Relaxed structures: ScTi4In5

Films of ScTi4In5 were cut with (110) or (101) faces. Each has the bulk's composition, and bare surfaces. Indices refer to the conventional cell of the ordered crystal (P4/mmm). On the tetragonal axes of the simpler crystal in which Sc and Ti aren't told apart, (110) is of the type {110} and (101) is of the type {501}. The in-plane lattice was held at the bulk's, and all atoms relaxed.

ScTi4In5 (P4/mmm), spin-polarized, relaxed in r2SCAN+D3(BJ):
{"group": "P4/mmm", "cell": {"a": 3.0, "c": 21.322}, "sites": [["In", "1d", 0.5, 0.5, 0.5], ["In", "2h", 0.5, 0.5, 0.107], ["In", "2h", 0.5, 0.5, 0.3038], ["Sc", "1a", 0, 0, 0], ["Ti", "2g", 0, 0, 0.2056], ["Ti", "2g", 0, 0, 0.4017]]}

The (110) surface of ScTi4In5 (P4/mmm), 8.5 Å film, spin-polarized, relaxed in r2SCAN:
40
Lattice="21.4693 0 0 0 4.2694 0 0 0 19.3477" pbc="T T F"
Sc 0 2.135 6.219
In 2.289 0 6.27
In 19.18 0 6.27
In 6.492 0 6.369
In 10.735 0 6.361
In 14.977 0 6.369
Ti 4.382 2.135 6.638
Ti 17.087 2.135 6.638
Ti 8.601 2.135 6.672
Ti 12.868 2.135 6.672
Sc 0 0 8.531
In 2.173 2.135 8.522
In 19.297 2.135 8.522
Ti 4.29 0 8.583
Ti 8.6 0 8.599
Ti 12.869 0 8.599
Ti 17.18 0 8.583
In 6.454 2.135 8.617
In 10.735 2.135 8.609
In 15.015 2.135 8.617
In 6.454 0 10.73
In 10.735 0 10.739
In 15.015 0 10.73
Ti 8.6 2.135 10.749
Ti 12.869 2.135 10.749
In 2.173 0 10.825
In 19.297 0 10.825
Sc 0 2.135 10.817
Ti 4.29 2.135 10.765
Ti 17.18 2.135 10.765
Ti 4.382 0 12.71
Ti 8.601 0 12.676
Ti 12.868 0 12.676
Ti 17.087 0 12.71
In 6.492 2.135 12.979
In 10.735 2.135 12.987
In 14.977 2.135 12.979
Sc 0 0 13.129
In 2.289 2.135 13.077
In 19.18 2.135 13.077

The (110) surface of ScTi4In5 (P4/mmm), 8.5 Å film, spin-polarized, relaxed in PBEsol:
40
Lattice="21.1839 0 0 0 4.2318 0 0 0 19.3477" pbc="T T F"
In 2.283 0 6.331
In 18.901 0 6.331
Sc 0 2.116 6.279
In 6.412 0 6.412
In 10.592 0 6.398
In 14.772 0 6.412
Ti 4.335 2.116 6.699
Ti 8.496 2.116 6.697
Ti 12.688 2.116 6.697
Ti 16.849 2.116 6.699
Sc 0 0 8.56
Ti 4.278 0 8.642
Ti 8.503 0 8.645
Ti 12.68 0 8.645
Ti 16.906 0 8.642
In 2.173 2.116 8.553
In 6.401 2.116 8.629
In 10.592 2.116 8.615
In 14.783 2.116 8.629
In 19.011 2.116 8.553
In 6.401 0 10.719
In 10.592 0 10.733
In 14.783 0 10.719
Ti 4.278 2.116 10.705
Ti 8.503 2.116 10.703
Ti 12.68 2.116 10.703
Ti 16.906 2.116 10.705
In 2.173 0 10.795
In 19.011 0 10.795
Sc 0 2.116 10.788
Ti 4.335 0 12.649
Ti 16.849 0 12.649
Ti 8.496 0 12.651
Ti 12.688 0 12.651
In 6.412 2.116 12.935
In 14.772 2.116 12.935
In 2.283 2.116 13.017
In 10.592 2.116 12.95
In 18.901 2.116 13.017
Sc 0 0 13.068

The (110) surface of ScTi4In5 (P4/mmm), 8.5 Å film, spin-polarized, relaxed in r2SCAN+D3(BJ):
40
Lattice="21.3223 0 0 0 4.2421 0 0 0 19.3477" pbc="T T F"
Sc 0 2.121 6.217
In 2.275 0 6.273
In 19.047 0 6.273
In 6.451 0 6.363
In 10.661 0 6.353
In 14.872 0 6.363
Ti 4.357 2.121 6.633
Ti 16.965 2.121 6.633
Ti 8.545 2.121 6.666
Ti 12.777 2.121 6.666
Sc 0 0 8.535
In 2.159 2.121 8.525
In 19.164 2.121 8.525
Ti 4.265 0 8.587
Ti 8.544 0 8.601
Ti 12.779 0 8.601
Ti 17.058 0 8.587
In 6.414 2.121 8.619
In 10.661 2.121 8.611
In 14.908 2.121 8.619
In 6.414 0 10.728
In 10.661 0 10.736
In 14.908 0 10.728
Ti 8.544 2.121 10.747
Ti 12.779 2.121 10.747
In 2.159 0 10.822
In 19.164 0 10.822
Sc 0 2.121 10.813
Ti 4.265 2.121 10.761
Ti 17.058 2.121 10.761
Ti 4.357 0 12.714
Ti 8.545 0 12.682
Ti 12.777 0 12.682
Ti 16.965 0 12.714
In 6.451 2.121 12.985
In 10.661 2.121 12.995
In 14.872 2.121 12.985
Sc 0 0 13.131
In 2.275 2.121 13.075
In 19.047 2.121 13.075

The (101) surface of ScTi4In5 (P4/mmm), 11.9 Å film, spin-polarized, relaxed in r2SCAN (doubtful):
40
Lattice="21.6805 0 0 0 3.0189 0 0 0 24.2675" pbc="T T F"
In 2.397 1.509 6.605
Ti 12.352 0 6.747
Ti 16.91 0 7.225
In 6.081 1.509 7.224
Sc 21.595 0 7.564
In 10.005 1.509 7.567
In 14.529 1.509 7.954
In 19.017 1.509 8.524
Ti 3.988 0 8.615
Ti 7.885 0 9.021
Ti 12.158 0 9.406
In 1.677 1.509 9.609
Ti 16.552 0 9.9
In 5.761 1.509 10.353
Sc 20.894 0 10.616
In 9.889 1.509 10.615
In 14.173 1.509 10.987
Ti 3.458 0 11.513
In 18.446 1.509 11.662
Ti 7.705 0 12.008
Ti 11.856 0 12.259
In 1.115 1.509 12.606
Ti 16.102 0 12.754
In 5.387 1.509 13.281
Sc 20.347 0 13.652
In 9.672 1.509 13.653
In 13.799 1.509 13.914
Ti 3.008 0 14.367
In 17.883 1.509 14.658
Ti 7.402 0 14.862
Ti 11.676 0 15.246
Ti 15.573 0 15.652
In 0.544 1.509 15.744
In 5.032 1.509 16.313
Sc 19.646 0 16.703
In 9.556 1.509 16.701
Ti 2.651 0 17.042
In 13.479 1.509 17.044
Ti 7.208 0 17.52
In 17.164 1.509 17.663

The (101) surface of ScTi4In5 (P4/mmm), 11.9 Å film, spin-polarized, relaxed in PBEsol:
40
Lattice="21.3942 0 0 0 2.9924 0 0 0 24.2675" pbc="T T F"
In 2.406 1.496 6.602
Ti 12.175 0 6.831
Ti 16.688 0 7.325
In 6.075 1.496 7.255
In 9.846 1.496 7.541
Sc 21.354 0 7.555
In 14.334 1.496 8.008
Ti 3.973 0 8.584
In 18.785 1.496 8.569
Ti 7.804 0 9.043
Ti 11.979 0 9.397
In 1.69 1.496 9.607
Ti 16.351 0 9.894
In 5.69 1.496 10.358
Sc 20.627 0 10.61
In 9.747 1.496 10.634
In 13.993 1.496 10.988
Ti 3.419 0 11.533
In 18.198 1.496 11.668
Ti 7.585 0 12.047
Ti 11.717 0 12.221
In 1.105 1.496 12.599
Ti 15.883 0 12.734
In 5.309 1.496 13.28
In 9.555 1.496 13.633
Sc 20.07 0 13.657
In 13.612 1.496 13.91
Ti 2.951 0 14.374
In 17.613 1.496 14.66
Ti 7.324 0 14.87
Ti 11.498 0 15.224
Ti 15.33 0 15.683
In 0.517 1.496 15.699
In 4.968 1.496 16.26
Sc 19.342 0 16.712
In 9.456 1.496 16.726
Ti 2.614 0 16.942
In 13.227 1.496 17.013
Ti 7.127 0 17.437
In 16.897 1.496 17.665
